Relaxed structures: TaNb3N4

In TaNb3N4, every N atom was replaced by Sb or Bi. Each began in the structure of TaNb3N4, and the atoms and the lattice relaxed within its symmetry.

TaNb3N4 (Pmm2), relaxed in LAK (VASP):
{"group": "Pmm2", "cell": {"a": 2.929, "b": 2.933, "c": 10.379}, "sites": [["N", "1a", 0, 0, 0.9181], ["N", "1b", 0, 0.5, 0.6676], ["N", "1c", 0.5, 0, 0.1711], ["N", "1d", 0.5, 0.5, 0.415], ["Nb", "1a", 0, 0, 0.499], ["Nb", "1c", 0.5, 0, 0.7492], ["Nb", "1d", 0.5, 0.5, 0.9992], ["Ta", "1b", 0, 0.5, 0.2503]]}

TaNb3Sb4 (Pmm2), relaxed in PBEsol (SIESTA):
{"group": "Pmm2", "cell": {"a": 3.715, "b": 3.734, "c": 12.118}, "sites": [["Nb", "1a", 0, 0, 0.5027], ["Nb", "1b", 0, 0.5, 0.2521], ["Nb", "1d", 0.5, 0.5, 0.0016], ["Sb", "1a", 0, 0, 0.0808], ["Sb", "1b", 0, 0.5, 0.8305], ["Sb", "1c", 0.5, 0, 0.3309], ["Sb", "1d", 0.5, 0.5, 0.5807], ["Ta", "1c", 0.5, 0, 0.7513]]}

TaNb3Bi4 (Pmm2), relaxed in PBE (VASP):
{"group": "Pmm2", "cell": {"a": 3.85, "b": 3.857, "c": 12.534}, "sites": [["Bi", "1a", 0, 0, 0.0809], ["Bi", "1b", 0, 0.5, 0.8306], ["Bi", "1c", 0.5, 0, 0.3306], ["Bi", "1d", 0.5, 0.5, 0.58], ["Nb", "1a", 0, 0, 0.5025], ["Nb", "1b", 0, 0.5, 0.2526], ["Nb", "1d", 0.5, 0.5, 0.0022], ["Ta", "1c", 0.5, 0, 0.7513]]}

TaNb3Bi4 (Pmm2), relaxed in LAK (VASP):
{"group": "Pmm2", "cell": {"a": 3.877, "b": 3.895, "c": 12.77}, "sites": [["Bi", "1a", 0, 0, 0.0814], ["Bi", "1b", 0, 0.5, 0.8305], ["Bi", "1c", 0.5, 0, 0.3315], ["Bi", "1d", 0.5, 0.5, 0.5811], ["Nb", "1a", 0, 0, 0.5027], ["Nb", "1b", 0, 0.5, 0.252], ["Nb", "1d", 0.5, 0.5, 0.001], ["Ta", "1c", 0.5, 0, 0.7503]]}

TaNb3Bi4 (Pmm2), relaxed in PBEsol (SIESTA):
{"group": "Pmm2", "cell": {"a": 3.827, "b": 3.839, "c": 12.393}, "sites": [["Bi", "1a", 0, 0, 0.0803], ["Bi", "1b", 0, 0.5, 0.83], ["Bi", "1c", 0.5, 0, 0.3303], ["Bi", "1d", 0.5, 0.5, 0.58], ["Nb", "1a", 0, 0, 0.5031], ["Nb", "1b", 0, 0.5, 0.2528], ["Nb", "1d", 0.5, 0.5, 0.0022], ["Ta", "1c", 0.5, 0, 0.7519]]}
